Relaxed structures: Pd4Ga3Si

In Pd4Ga3Si, every Ga atom was replaced by Al or Sn. Each began in the structure of Pd4Ga3Si, and the atoms and the lattice relaxed within its symmetry.

Pd4Al3Si (R3), relaxed in PBE (VASP):
{"group": "R3", "cell": {"a": 6.95, "c": 8.361}, "sites": [["Al", "9b", 0.108, 0.7079, 0.0497], ["Pd", "3a", 0, 0, 0.1426], ["Pd", "9b", 0.0339, 0.2637, 0.6214], ["Si", "3a", 0, 0, 0.844]]}

Pd4Al3Si (R3), held on the lattice of Pd4Ga3Si, relaxed in PBE (VASP):
{"group": "R3", "cell": {"a": 7.041, "c": 8.408}, "sites": [["Al", "9b", 0.1087, 0.7087, 0.0496], ["Pd", "3a", 0, 0, 0.1407], ["Pd", "9b", 0.032, 0.2623, 0.6225], ["Si", "3a", 0, 0, 0.843]]}
